Relaxed structures: Zr2AuZn

One point defect at a time was put into Zr2AuZn: Zn vacancy; Au-on-Zn antisite; Zn-on-Au antisite. The perfect cell has 32 atoms. Its lattice was held, and the atoms relaxed.

Zr2AuZn (P4/mmm), relaxed in r2SCAN:
{"group": "P4/mmm", "cell": {"a": 3.132, "c": 7.747}, "sites": [["Au", "1c", 0.5, 0.5, 0], ["Zn", "1d", 0.5, 0.5, 0.5], ["Zr", "2g", 0, 0, 0.2587]]}

A neutral Zn vacancy in Zr2AuZn (P4/mmm), 32-atom cell, relaxed in r2SCAN:
{"group": "I4/mmm", "cell": {"a": 8.858, "c": 15.494}, "sites": [["Au", "4d", 0, 0.5, 0.25], ["Au", "4e", 0, 0, 0.242], ["Au", "8f", 0.25, 0.25, 0.25], ["Zn", "2b", 0, 0, 0.5], ["Zn", "4c", 0, 0.5, 0], ["Zn", "8h", 0.2408, 0.2408, 0.5], ["Zr", "16n", 0, 0.2473, 0.1142], ["Zr", "16n", 0, 0.2507, 0.3756]]}

A neutral Zn vacancy in Zr2AuZn (P4/mmm), 32-atom cell, relaxed in PBEsol:
{"group": "I4/mmm", "cell": {"a": 8.741, "c": 15.441}, "sites": [["Au", "4d", 0, 0.5, 0.25], ["Au", "4e", 0, 0, 0.2452], ["Au", "8f", 0.25, 0.25, 0.25], ["Zn", "2b", 0, 0, 0.5], ["Zn", "4c", 0, 0.5, 0], ["Zn", "8h", 0.2412, 0.2412, 0.5], ["Zr", "16n", 0, 0.2464, 0.1153], ["Zr", "16n", 0, 0.2516, 0.3762]]}

A neutral Au-on-Zn antisite in Zr2AuZn (P4/mmm), 32-atom cell, relaxed in r2SCAN:
{"group": "I4/mmm", "cell": {"a": 8.858, "c": 15.494}, "sites": [["Au", "2a", 0, 0, 0], ["Au", "4d", 0, 0.5, 0.25], ["Au", "4e", 0, 0, 0.2529], ["Au", "8f", 0.25, 0.25, 0.25], ["Zn", "2b", 0, 0, 0.5], ["Zn", "4c", 0, 0.5, 0], ["Zn", "8h", 0.2498, 0.2498, 0.5], ["Zr", "16n", 0, 0.251, 0.3795], ["Zr", "16n", 0, 0.2514, 0.1225]]}

A neutral Au-on-Zn antisite in Zr2AuZn (P4/mmm), 32-atom cell, relaxed in PBEsol:
{"group": "I4/mmm", "cell": {"a": 8.741, "c": 15.441}, "sites": [["Au", "2a", 0, 0, 0], ["Au", "4d", 0, 0.5, 0.25], ["Au", "4e", 0, 0, 0.2516], ["Au", "8f", 0.25, 0.25, 0.25], ["Zn", "2b", 0, 0, 0.5], ["Zn", "4c", 0, 0.5, 0], ["Zn", "8h", 0.25, 0.25, 0], ["Zr", "16n", 0, 0.2507, 0.3795], ["Zr", "16n", 0, 0.2516, 0.1225]]}

A neutral Zn-on-Au antisite in Zr2AuZn (P4/mmm), 32-atom cell, relaxed in r2SCAN:
{"group": "I4/mmm", "cell": {"a": 8.858, "c": 15.494}, "sites": [["Au", "2b", 0, 0, 0.5], ["Au", "4c", 0, 0.5, 0], ["Au", "8h", 0.2444, 0.2444, 0], ["Zn", "2a", 0, 0, 0], ["Zn", "4d", 0, 0.5, 0.25], ["Zn", "4e", 0, 0, 0.2502], ["Zn", "8f", 0.25, 0.25, 0.25], ["Zr", "16n", 0, 0.2492, 0.371], ["Zr", "16n", 0, 0.2498, 0.1289]]}

A neutral Zn-on-Au antisite in Zr2AuZn (P4/mmm), 32-atom cell, relaxed in PBEsol:
{"group": "I4/mmm", "cell": {"a": 8.741, "c": 15.441}, "sites": [["Au", "2b", 0, 0, 0.5], ["Au", "4c", 0, 0.5, 0], ["Au", "8h", 0.2469, 0.2469, 0], ["Zn", "2a", 0, 0, 0], ["Zn", "4d", 0, 0.5, 0.25], ["Zn", "4e", 0, 0, 0.2499], ["Zn", "8f", 0.25, 0.25, 0.25], ["Zr", "16n", 0, 0.2495, 0.3706], ["Zr", "16n", 0, 0.2495, 0.1286]]}
